Relaxed structures: La4Ni3Pb4

In La4Ni3Pb4, one La atom in 12 (7-fold site) was replaced by K or Sr. All runs used one cell of 33 atoms, in which the atoms and the lattice relaxed.

La4Ni3Pb4 (R3), relaxed in HISS:
{"group": "R3", "cell": {"a": 9.84, "c": 10.4}, "sites": [["La", "3a", 0, 0, 0.9991], ["La", "9b", 0.0069, 0.7647, 0.5558], ["Ni", "9b", 0.0155, 0.1567, 0.7391], ["Pb", "3a", 0, 0, 0.3236], ["Pb", "9b", 0.0684, 0.346, 0.946]]}

La4Ni3Pb4 (R3), relaxed in HSE06:
{"group": "R3", "cell": {"a": 9.866, "c": 10.382}, "sites": [["La", "3a", 0, 0, 0.999], ["La", "9b", 0.0074, 0.7642, 0.5549], ["Ni", "9b", 0.0136, 0.1537, 0.7399], ["Pb", "3a", 0, 0, 0.3244], ["Pb", "9b", 0.0671, 0.3454, 0.9459]]}

K substituting for La (7-fold site) in La4Ni3Pb4 (R3), 1 in 12, relaxed in r2SCAN:
{"group": "P3", "cell": {"a": 9.814, "c": 10.501}, "sites": [["K", "1a", 0, 0, 0.9699], ["La", "1b", "1/3", "2/3", 0.3285], ["La", "1c", "2/3", "1/3", 0.6694], ["La", "3d", 0.0096, 0.2546, 0.4489], ["La", "3d", 0.084, 0.4282, 0.7816], ["La", "3d", 0.4113, 0.093, 0.1142], ["Ni", "3d", 0.0352, 0.878, 0.2647], ["Ni", "3d", 0.1756, 0.6347, 0.5899], ["Ni", "3d", 0.5133, 0.3131, 0.9267], ["Pb", "1a", 0, 0, 0.6563], ["Pb", "1b", "1/3", "2/3", 0.0051], ["Pb", "1c", "2/3", "1/3", 0.3362], ["Pb", "3d", 0.0664, 0.7198, 0.0615], ["Pb", "3d", 0.3182, 0.2686, 0.7237], ["Pb", "3d", 0.3963, 0.3826, 0.3882]]}

K substituting for La (7-fold site) in La4Ni3Pb4 (R3), 1 in 12, relaxed in PBEsol:
{"group": "P3", "cell": {"a": 9.73, "c": 10.256}, "sites": [["K", "1a", 0, 0, 0.9696], ["La", "1b", "1/3", "2/3", 0.3274], ["La", "1c", "2/3", "1/3", 0.668], ["La", "3d", 0.0123, 0.2613, 0.45], ["La", "3d", 0.0786, 0.4261, 0.7824], ["La", "3d", 0.4057, 0.09, 0.1162], ["Ni", "3d", 0.0287, 0.8735, 0.265], ["Ni", "3d", 0.1779, 0.6413, 0.5899], ["Ni", "3d", 0.5159, 0.3202, 0.9274], ["Pb", "1a", 0, 0, 0.6504], ["Pb", "1b", "1/3", "2/3", 0], ["Pb", "1c", "2/3", "1/3", 0.3312], ["Pb", "3d", 0.0651, 0.7168, 0.0615], ["Pb", "3d", 0.3168, 0.2693, 0.7236], ["Pb", "3d", 0.3955, 0.3802, 0.3895]]}

K substituting for La (7-fold site) in La4Ni3Pb4 (R3), 1 in 12, relaxed in HISS:
{"group": "P3", "cell": {"a": 9.815, "c": 10.489}, "sites": [["K", "1a", 0, 0, 0.9784], ["La", "1b", "1/3", "2/3", 0.3277], ["La", "1c", "2/3", "1/3", 0.6735], ["La", "3d", 0.0073, 0.2453, 0.4459], ["La", "3d", 0.0931, 0.4332, 0.7746], ["La", "3d", 0.4198, 0.0993, 0.1105], ["Ni", "3d", 0.0318, 0.8704, 0.2697], ["Ni", "3d", 0.1752, 0.6495, 0.5907], ["Ni", "3d", 0.5135, 0.3281, 0.9305], ["Pb", "1a", 0, 0, 0.6661], ["Pb", "1b", "1/3", "2/3", 0.0041], ["Pb", "1c", "2/3", "1/3", 0.3424], ["Pb", "3d", 0.0717, 0.7218, 0.0636], ["Pb", "3d", 0.3201, 0.2652, 0.7217], ["Pb", "3d", 0.4, 0.3877, 0.383]]}

K substituting for La (7-fold site) in La4Ni3Pb4 (R3), 1 in 12, relaxed in HSE06:
{"group": "P3", "cell": {"a": 9.843, "c": 10.472}, "sites": [["K", "1a", 0, 0, 0.9766], ["La", "1b", "1/3", "2/3", 0.3287], ["La", "1c", "2/3", "1/3", 0.6739], ["La", "3d", 0.0073, 0.2468, 0.4464], ["La", "3d", 0.0918, 0.4328, 0.7757], ["La", "3d", 0.4187, 0.098, 0.111], ["Ni", "3d", 0.0302, 0.8712, 0.2689], ["Ni", "3d", 0.1775, 0.6502, 0.5905], ["Ni", "3d", 0.5173, 0.3321, 0.9301], ["Pb", "1a", 0, 0, 0.6636], ["Pb", "1b", "1/3", "2/3", 0.0043], ["Pb", "1c", "2/3", "1/3", 0.3409], ["Pb", "3d", 0.07, 0.7212, 0.0627], ["Pb", "3d", 0.3202, 0.2667, 0.7222], ["Pb", "3d", 0.3989, 0.3869, 0.3842]]}

Sr substituting for La (7-fold site) in La4Ni3Pb4 (R3), 1 in 12, relaxed in r2SCAN:
{"group": "P3", "cell": {"a": 9.827, "c": 10.477}, "sites": [["La", "1b", "1/3", "2/3", 0.3295], ["La", "1c", "2/3", "1/3", 0.6688], ["La", "3d", 0.0097, 0.2538, 0.4488], ["La", "3d", 0.0828, 0.4272, 0.7817], ["La", "3d", 0.4147, 0.0927, 0.1159], ["Ni", "3d", 0.0347, 0.878, 0.2606], ["Ni", "3d", 0.1762, 0.6356, 0.5896], ["Ni", "3d", 0.5101, 0.3042, 0.9255], ["Pb", "1a", 0, 0, 0.661], ["Pb", "1b", "1/3", "2/3", 0.0037], ["Pb", "1c", "2/3", "1/3", 0.3391], ["Pb", "3d", 0.0654, 0.7185, 0.0599], ["Pb", "3d", 0.3184, 0.2689, 0.7238], ["Pb", "3d", 0.3953, 0.3823, 0.388], ["Sr", "1a", 0, 0, 0.9796]]}

Sr substituting for La (7-fold site) in La4Ni3Pb4 (R3), 1 in 12, relaxed in PBEsol:
{"group": "P3", "cell": {"a": 9.742, "c": 10.232}, "sites": [["La", "1b", "1/3", "2/3", 0.3286], ["La", "1c", "2/3", "1/3", 0.6679], ["La", "3d", 0.0123, 0.2602, 0.45], ["La", "3d", 0.0769, 0.4243, 0.7828], ["La", "3d", 0.4089, 0.0896, 0.1178], ["Ni", "3d", 0.0286, 0.8735, 0.2607], ["Ni", "3d", 0.1786, 0.6422, 0.5899], ["Ni", "3d", 0.5126, 0.3114, 0.9261], ["Pb", "1a", 0, 0, 0.6552], ["Pb", "1b", "1/3", "2/3", 0.9983], ["Pb", "1c", "2/3", "1/3", 0.3338], ["Pb", "3d", 0.0639, 0.7152, 0.0595], ["Pb", "3d", 0.3168, 0.2699, 0.7239], ["Pb", "3d", 0.3944, 0.3798, 0.3891], ["Sr", "1a", 0, 0, 0.9803]]}

Sr substituting for La (7-fold site) in La4Ni3Pb4 (R3), 1 in 12, relaxed in HISS:
{"group": "P3", "cell": {"a": 9.827, "c": 10.456}, "sites": [["La", "1b", "1/3", "2/3", 0.3301], ["La", "1c", "2/3", "1/3", 0.6716], ["La", "3d", 0.0073, 0.2443, 0.4452], ["La", "3d", 0.092, 0.4322, 0.7754], ["La", "3d", 0.4235, 0.0989, 0.1111], ["Ni", "3d", 0.0264, 0.8667, 0.2658], ["Ni", "3d", 0.176, 0.6511, 0.5918], ["Ni", "3d", 0.5104, 0.3212, 0.9296], ["Pb", "1a", 0, 0, 0.6703], ["Pb", "1b", "1/3", "2/3", 0.0042], ["Pb", "1c", "2/3", "1/3", 0.3443], ["Pb", "3d", 0.0718, 0.7226, 0.0607], ["Pb", "3d", 0.3206, 0.2653, 0.7215], ["Pb", "3d", 0.3996, 0.3877, 0.3841], ["Sr", "1a", 0, 0, 0.9876]]}

Sr substituting for La (7-fold site) in La4Ni3Pb4 (R3), 1 in 12, relaxed in HSE06:
{"group": "P3", "cell": {"a": 9.855, "c": 10.44}, "sites": [["La", "1b", "1/3", "2/3", 0.3307], ["La", "1c", "2/3", "1/3", 0.6722], ["La", "3d", 0.0074, 0.2457, 0.4458], ["La", "3d", 0.0906, 0.4317, 0.7764], ["La", "3d", 0.4222, 0.0978, 0.1119], ["Ni", "3d", 0.025, 0.8678, 0.2649], ["Ni", "3d", 0.1785, 0.6522, 0.5914], ["Ni", "3d", 0.5136, 0.3238, 0.9291], ["Pb", "1a", 0, 0, 0.6682], ["Pb", "1b", "1/3", "2/3", 0.0042], ["Pb", "1c", "2/3", "1/3", 0.3435], ["Pb", "3d", 0.0698, 0.7215, 0.06], ["Pb", "3d", 0.3207, 0.2667, 0.722], ["Pb", "3d", 0.3983, 0.3867, 0.3846], ["Sr", "1a", 0, 0, 0.9861]]}
